Relaxed structures: SnGe6Se3Te4

Biaxial strain was applied to SnGe6Se3Te4 in the (0001) plane. Positive strain is tensile. Indices refer to the conventional cell of the ordered crystal (R3m). The atoms and the rest of the lattice relaxed, so that the only stress is the imposed one.

SnGe6Se3Te4 (R3m), relaxed in rev-vdW-DF2 (VASP):
{"group": "R3m", "cell": {"a": 4.147, "c": 73.805}, "sites": [["Ge", "3a", 0, 0, 0.1461], ["Ge", "3a", 0, 0, 0.2825], ["Ge", "3a", 0, 0, 0.4303], ["Ge", "3a", 0, 0, 0.5668], ["Ge", "3a", 0, 0, 0.8565], ["Ge", "3a", 0, 0, 0.998], ["Se", "3a", 0, 0, 0.0793], ["Se", "3a", 0, 0, 0.216], ["Se", "3a", 0, 0, 0.5055], ["Sn", "3a", 0, 0, 0.717], ["Te", "3a", 0, 0, 0.3592], ["Te", "3a", 0, 0, 0.6438], ["Te", "3a", 0, 0, 0.7918], ["Te", "3a", 0, 0, 0.9283]]}

SnGe6Se3Te4 (R3m), -0.75% biaxial strain in the (0001) plane, relaxed in r2SCAN+rVV10 (VASP):
{"group": "R3m", "cell": {"a": 4.077, "c": 75.087}, "sites": [["Ge", "3a", 0, 0, 0.1456], ["Ge", "3a", 0, 0, 0.2821], ["Ge", "3a", 0, 0, 0.4301], ["Ge", "3a", 0, 0, 0.5667], ["Ge", "3a", 0, 0, 0.8563], ["Ge", "3a", 0, 0, 0.9973], ["Se", "3a", 0, 0, 0.0799], ["Se", "3a", 0, 0, 0.2166], ["Se", "3a", 0, 0, 0.5061], ["Sn", "3a", 0, 0, 0.7162], ["Te", "3a", 0, 0, 0.3592], ["Te", "3a", 0, 0, 0.644], ["Te", "3a", 0, 0, 0.7921], ["Te", "3a", 0, 0, 0.9287]]}

SnGe6Se3Te4 (R3m), -0.75% biaxial strain in the (0001) plane, relaxed in rev-vdW-DF2 (VASP):
{"group": "R3m", "cell": {"a": 4.115, "c": 74.435}, "sites": [["Ge", "3a", 0, 0, 0.1461], ["Ge", "3a", 0, 0, 0.2824], ["Ge", "3a", 0, 0, 0.4303], ["Ge", "3a", 0, 0, 0.5668], ["Ge", "3a", 0, 0, 0.8565], ["Ge", "3a", 0, 0, 0.9979], ["Se", "3a", 0, 0, 0.0793], ["Se", "3a", 0, 0, 0.216], ["Se", "3a", 0, 0, 0.5055], ["Sn", "3a", 0, 0, 0.7169], ["Te", "3a", 0, 0, 0.3591], ["Te", "3a", 0, 0, 0.6438], ["Te", "3a", 0, 0, 0.7919], ["Te", "3a", 0, 0, 0.9284]]}

SnGe6Se3Te4 (R3m), +0.75% biaxial strain in the (0001) plane, relaxed in r2SCAN+rVV10 (VASP):
{"group": "R3m", "cell": {"a": 4.139, "c": 73.727}, "sites": [["Ge", "3a", 0, 0, 0.1457], ["Ge", "3a", 0, 0, 0.2822], ["Ge", "3a", 0, 0, 0.43], ["Ge", "3a", 0, 0, 0.5667], ["Ge", "3a", 0, 0, 0.8563], ["Ge", "3a", 0, 0, 0.9975], ["Se", "3a", 0, 0, 0.0797], ["Se", "3a", 0, 0, 0.2165], ["Se", "3a", 0, 0, 0.5059], ["Sn", "3a", 0, 0, 0.7166], ["Te", "3a", 0, 0, 0.3594], ["Te", "3a", 0, 0, 0.644], ["Te", "3a", 0, 0, 0.792], ["Te", "3a", 0, 0, 0.9286]]}

SnGe6Se3Te4 (R3m), +0.75% biaxial strain in the (0001) plane, relaxed in rev-vdW-DF2 (VASP):
{"group": "R3m", "cell": {"a": 4.178, "c": 73.198}, "sites": [["Ge", "3a", 0, 0, 0.0019], ["Ge", "3a", 0, 0, 0.1435], ["Ge", "3a", 0, 0, 0.4332], ["Ge", "3a", 0, 0, 0.5697], ["Ge", "3a", 0, 0, 0.7175], ["Ge", "3a", 0, 0, 0.8538], ["Se", "3a", 0, 0, 0.4946], ["Se", "3a", 0, 0, 0.7841], ["Se", "3a", 0, 0, 0.9208], ["Sn", "3a", 0, 0, 0.2829], ["Te", "3a", 0, 0, 0.0717], ["Te", "3a", 0, 0, 0.2083], ["Te", "3a", 0, 0, 0.3561], ["Te", "3a", 0, 0, 0.6408]]}

SnGe6Se3Te4 (R3m), +1.5% biaxial strain in the (0001) plane, relaxed in r2SCAN+rVV10 (VASP):
{"group": "R3m", "cell": {"a": 4.17, "c": 73.083}, "sites": [["Ge", "3a", 0, 0, 0.1458], ["Ge", "3a", 0, 0, 0.2822], ["Ge", "3a", 0, 0, 0.43], ["Ge", "3a", 0, 0, 0.5666], ["Ge", "3a", 0, 0, 0.8562], ["Ge", "3a", 0, 0, 0.9976], ["Se", "3a", 0, 0, 0.0796], ["Se", "3a", 0, 0, 0.2164], ["Se", "3a", 0, 0, 0.5058], ["Sn", "3a", 0, 0, 0.7167], ["Te", "3a", 0, 0, 0.3594], ["Te", "3a", 0, 0, 0.644], ["Te", "3a", 0, 0, 0.792], ["Te", "3a", 0, 0, 0.9286]]}

SnGe6Se3Te4 (R3m), +1.5% biaxial strain in the (0001) plane, relaxed in rev-vdW-DF2 (VASP):
{"group": "R3m", "cell": {"a": 4.209, "c": 72.592}, "sites": [["Ge", "3a", 0, 0, 0.0018], ["Ge", "3a", 0, 0, 0.1435], ["Ge", "3a", 0, 0, 0.4332], ["Ge", "3a", 0, 0, 0.5697], ["Ge", "3a", 0, 0, 0.7174], ["Ge", "3a", 0, 0, 0.8538], ["Se", "3a", 0, 0, 0.4947], ["Se", "3a", 0, 0, 0.7842], ["Se", "3a", 0, 0, 0.9209], ["Sn", "3a", 0, 0, 0.2827], ["Te", "3a", 0, 0, 0.0717], ["Te", "3a", 0, 0, 0.2083], ["Te", "3a", 0, 0, 0.3561], ["Te", "3a", 0, 0, 0.6407]]}

SnGe6Se3Te4 (R3m), +1.5% biaxial strain in the (0001) plane, other dimensions held, relaxed in r2SCAN+rVV10 (VASP):
{"group": "R3m", "cell": {"a": 4.17, "c": 74.384}, "sites": [["Ge", "3a", 0, 0, 0.1455], ["Ge", "3a", 0, 0, 0.282], ["Ge", "3a", 0, 0, 0.4298], ["Ge", "3a", 0, 0, 0.5666], ["Ge", "3a", 0, 0, 0.8561], ["Ge", "3a", 0, 0, 0.9974], ["Se", "3a", 0, 0, 0.0798], ["Se", "3a", 0, 0, 0.2167], ["Se", "3a", 0, 0, 0.5061], ["Sn", "3a", 0, 0, 0.7163], ["Te", "3a", 0, 0, 0.3595], ["Te", "3a", 0, 0, 0.6442], ["Te", "3a", 0, 0, 0.7921], ["Te", "3a", 0, 0, 0.9289]]}

SnGe6Se3Te4 (R3m), +1.5% biaxial strain in the (0001) plane, other dimensions held, relaxed in rev-vdW-DF2 (VASP):
{"group": "R3m", "cell": {"a": 4.209, "c": 73.803}, "sites": [["Ge", "3a", 0, 0, 0.0021], ["Ge", "3a", 0, 0, 0.1437], ["Ge", "3a", 0, 0, 0.4333], ["Ge", "3a", 0, 0, 0.57], ["Ge", "3a", 0, 0, 0.7176], ["Ge", "3a", 0, 0, 0.8541], ["Se", "3a", 0, 0, 0.4945], ["Se", "3a", 0, 0, 0.7839], ["Se", "3a", 0, 0, 0.9207], ["Sn", "3a", 0, 0, 0.2831], ["Te", "3a", 0, 0, 0.0714], ["Te", "3a", 0, 0, 0.2082], ["Te", "3a", 0, 0, 0.3559], ["Te", "3a", 0, 0, 0.6406]]}
